Relaxed structures: CsKMnH6

In CsKMnH6, one Mn atom in 4 was replaced by Cr or Ga. All runs used one cell of 36 atoms, in which the atoms and the lattice relaxed.

Cr substituting for Mn in CsKMnH6 (F-43m), 1 in 4, spin-polarized, relaxed in PBEsol (VASP):
{"group": "P-43m", "cell": {"a": 8.524}, "sites": [["Cr", "1a", 0, 0, 0], ["Cs", "4e", 0.2498, 0.2498, 0.2498], ["H", "6f", 0, 0, 0.1986], ["H", "6g", 0.193, 0.5, 0.5], ["H", "12h", 0, 0.3071, 0.5], ["K", "4e", 0.2503, 0.2503, 0.7497], ["Mn", "3c", 0, 0.5, 0.5]]}
